Relaxed structures: V3Cr5

One point defect at a time was put into V3Cr5: Cr vacancy (next to 8 V); Cr vacancy (next to 9 Cr and 5 V); O interstitial. The perfect cell has 32 atoms. Its lattice was held, and the atoms relaxed.

A neutral Cr vacancy (next to 8 V) in V3Cr5 (P4/mmm), 32-atom cell, relaxed in r2SCAN:
{"group": "I4/mmm", "cell": {"a": 5.747, "c": 23.124}, "sites": [["Cr", "2b", 0, 0, 0.5], ["Cr", "4c", 0, 0.5, 0], ["Cr", "4e", 0, 0, 0.1284], ["Cr", "4e", 0, 0, 0.3728], ["Cr", "8g", 0, 0.5, 0.1265], ["Cr", "16m", 0.2495, 0.2495, 0.3144], ["V", "4d", 0, 0.5, 0.25], ["V", "4e", 0, 0, 0.2499], ["V", "16m", 0.2463, 0.2463, 0.061]]}

A neutral Cr vacancy (next to 8 V) in V3Cr5 (P4/mmm), 32-atom cell, relaxed in PBEsol:
{"group": "I4/mmm", "cell": {"a": 5.713, "c": 22.971}, "sites": [["Cr", "2b", 0, 0, 0.5], ["Cr", "4c", 0, 0.5, 0], ["Cr", "4e", 0, 0, 0.1281], ["Cr", "4e", 0, 0, 0.3734], ["Cr", "8g", 0, 0.5, 0.1263], ["Cr", "16m", 0.2497, 0.2497, 0.3141], ["V", "4d", 0, 0.5, 0.25], ["V", "4e", 0, 0, 0.25], ["V", "16m", 0.2463, 0.2463, 0.0611]]}

A neutral Cr vacancy (next to 8 V) in V3Cr5 (P4/mmm), 32-atom cell, relaxed in r2SCAN+rVV10:
{"group": "I4/mmm", "cell": {"a": 5.733, "c": 23.069}, "sites": [["Cr", "2b", 0, 0, 0.5], ["Cr", "4c", 0, 0.5, 0], ["Cr", "4e", 0, 0, 0.1283], ["Cr", "4e", 0, 0, 0.3728], ["Cr", "8g", 0, 0.5, 0.1265], ["Cr", "16m", 0.2495, 0.2495, 0.3144], ["V", "4d", 0, 0.5, 0.25], ["V", "4e", 0, 0, 0.2499], ["V", "16m", 0.2461, 0.2461, 0.0609]]}

A neutral Cr vacancy (next to 9 Cr and 5 V) in V3Cr5 (P4/mmm), 32-atom cell, relaxed in r2SCAN:
{"group": "I4mm", "cell": {"a": 5.747, "c": 23.124}, "sites": [["Cr", "2a", 0, 0, 0.2507], ["Cr", "2a", 0, 0, 0.3772], ["Cr", "2a", 0, 0, 0.6231], ["Cr", "2a", 0, 0, 0.7505], ["Cr", "2a", 0, 0, 0.8781], ["Cr", "4b", 0, 0.5, 0.1218], ["Cr", "4b", 0, 0.5, 0.2486], ["Cr", "4b", 0, 0.5, 0.3773], ["Cr", "8c", 0.2486, 0.2486, 0.0652], ["Cr", "8c", 0.2498, 0.2498, 0.9364], ["V", "2a", 0, 0, 0.0009], ["V", "2a", 0, 0, 0.4998], ["V", "4b", 0, 0.5, 0.0004], ["V", "8c", 0.2456, 0.2456, 0.1866], ["V", "8c", 0.2494, 0.2494, 0.8119]]}

A neutral Cr vacancy (next to 9 Cr and 5 V) in V3Cr5 (P4/mmm), 32-atom cell, relaxed in PBEsol:
{"group": "I4mm", "cell": {"a": 5.713, "c": 22.971}, "sites": [["Cr", "2a", 0, 0, 0.2508], ["Cr", "2a", 0, 0, 0.377], ["Cr", "2a", 0, 0, 0.6234], ["Cr", "2a", 0, 0, 0.7502], ["Cr", "2a", 0, 0, 0.8777], ["Cr", "4b", 0, 0.5, 0.1221], ["Cr", "4b", 0, 0.5, 0.2488], ["Cr", "4b", 0, 0.5, 0.3769], ["Cr", "8c", 0.2485, 0.2485, 0.0649], ["Cr", "8c", 0.2497, 0.2497, 0.9366], ["V", "2a", 0, 0, 0.0009], ["V", "2a", 0, 0, 0.5003], ["V", "4b", 0, 0.5, 0.0003], ["V", "8c", 0.2458, 0.2458, 0.1865], ["V", "8c", 0.2495, 0.2495, 0.812]]}

A neutral Cr vacancy (next to 9 Cr and 5 V) in V3Cr5 (P4/mmm), 32-atom cell, relaxed in r2SCAN+rVV10:
{"group": "I4mm", "cell": {"a": 5.733, "c": 23.069}, "sites": [["Cr", "2a", 0, 0, 0.2508], ["Cr", "2a", 0, 0, 0.3772], ["Cr", "2a", 0, 0, 0.6231], ["Cr", "2a", 0, 0, 0.7504], ["Cr", "2a", 0, 0, 0.878], ["Cr", "4b", 0, 0.5, 0.1219], ["Cr", "4b", 0, 0.5, 0.2487], ["Cr", "4b", 0, 0.5, 0.3772], ["Cr", "8c", 0.2484, 0.2484, 0.0652], ["Cr", "8c", 0.2498, 0.2498, 0.9364], ["V", "2a", 0, 0, 0.0009], ["V", "2a", 0, 0, 0.4999], ["V", "4b", 0, 0.5, 0.0004], ["V", "8c", 0.2455, 0.2455, 0.1866], ["V", "8c", 0.2494, 0.2494, 0.8119]]}

A neutral O interstitial in V3Cr5 (P4/mmm), 32-atom cell, relaxed in r2SCAN:
{"group": "Immm", "cell": {"a": 5.747, "b": 5.747, "c": 23.124}, "sites": [["Cr", "8l", 0, 0.2475, 0.3766], ["Cr", "8l", 0, 0.2487, 0.1238], ["Cr", "8l", 0, 0.2504, 0.25], ["Cr", "8m", 0.2435, 0.5, 0.4335], ["Cr", "8m", 0.2497, 0, 0.4365], ["O", "2d", 0, 0.5, 0], ["V", "4g", 0, 0.1974, 0], ["V", "4h", 0, 0.253, 0.5], ["V", "8m", 0.2494, 0.5, 0.1874], ["V", "8m", 0.2498, 0.5, 0.3114]]}

A neutral O interstitial in V3Cr5 (P4/mmm), 32-atom cell, relaxed in PBEsol:
{"group": "Immm", "cell": {"a": 5.713, "b": 5.713, "c": 22.971}, "sites": [["Cr", "8l", 0, 0.2479, 0.3762], ["Cr", "8l", 0, 0.2486, 0.1241], ["Cr", "8l", 0, 0.2504, 0.2499], ["Cr", "8m", 0.2427, 0.5, 0.4334], ["Cr", "8m", 0.2496, 0, 0.4366], ["O", "2d", 0, 0.5, 0], ["V", "4g", 0, 0.1968, 0], ["V", "4h", 0, 0.2532, 0.5], ["V", "8m", 0.2495, 0.5, 0.1873], ["V", "8m", 0.2498, 0.5, 0.3114]]}

A neutral O interstitial in V3Cr5 (P4/mmm), 32-atom cell, relaxed in r2SCAN+rVV10:
{"group": "Immm", "cell": {"a": 5.733, "b": 5.733, "c": 23.069}, "sites": [["Cr", "8l", 0, 0.2476, 0.3766], ["Cr", "8l", 0, 0.2487, 0.1238], ["Cr", "8l", 0, 0.2504, 0.25], ["Cr", "8m", 0.2434, 0.5, 0.4335], ["Cr", "8m", 0.2498, 0, 0.4365], ["O", "2d", 0, 0.5, 0], ["V", "4g", 0, 0.1972, 0], ["V", "4h", 0, 0.253, 0.5], ["V", "8m", 0.2494, 0.5, 0.1874], ["V", "8m", 0.2498, 0.5, 0.3114]]}
